Crystal record: Zr4Ti2AgIn (Pm)

This crystal was built from Zr6AgIn (Pm-3) by replacing 33.3% of the Zr by Ti in an ordered pattern.

How was it computed?
Structure relaxed by r2SCAN in a DFT program. Relaxed separately: PBEsol and the machine-learned potential SevenNet-l3i5.

Computing times, on virtual CPUs of a shared Intel Xeon server
Method | k-points | One run
r2SCAN | 7×7×7 | 4 min on 1 CPU
PBEsol | 7×7×7 | 2.8 min on 1 CPU
SevenNet-l3i5 | n/a | under 1 s on 1 CPU
One run is the wall time to compute the 8-atom cell from scratch, at fixed geometry with those k-points, plus any analysis of its bands, orbitals and charges, which differs between methods.

The density of states is a broadened average over interpolated bands, and can be 20% or more from the value at the Fermi level itself.

What does the calculation predict?
Property | Method and value
Formation energy (eV/atom) | r2SCAN gives −0.107, PBEsol gives −0.134, SevenNet-l3i5 gives −0.094
Volume per atom (Å³) | r2SCAN gives 20.36, PBEsol gives 19.65, SevenNet-l3i5 gives 20.77
Bulk modulus (GPa) | PBEsol gives 113, SevenNet-l3i5 gives 96
Density of states within 0.4 eV of E_F (states/eV per atom) | r2SCAN gives 1.01, PBEsol gives 1.06
Shear modulus (GPa) | PBEsol gives 55, SevenNet-l3i5 gives 16

It has no band gap in r2SCAN, and the states at the Fermi level are mainly Zr d and Ti d.

What is known of its stability?
At 0 K, r2SCAN finds no imaginary vibration at the zone centre, though SevenNet-l3i5 finds a vibration that is very soft or unstable. Its r2SCAN energy of mixing from Zr6AgIn and Ti6AgIn in the Pm-3 structure is +30 meV/atom.

Where are the atoms?
{"space_group": "Pm (No. 6)", "abc_angstrom": [5.442, 5.485, 5.457], "angles": [90, 90.29, 90], "sites": [["Ti", "1b", 0.0027, 0.5, 0.7477], ["Zr", "1b", 0, 0.5, 0.2434], ["Zr", "1a", 0.7629, 0, 0.5065], ["Ti", "1a", 0.2529, 0, 0.506], ["Zr", "2c", 0.4914, 0.2462, 0.998], ["Ag", "1a", 0.0003, 0, 0.9983], ["In", "1b", 0.4983, 0.5, 0.5022]]}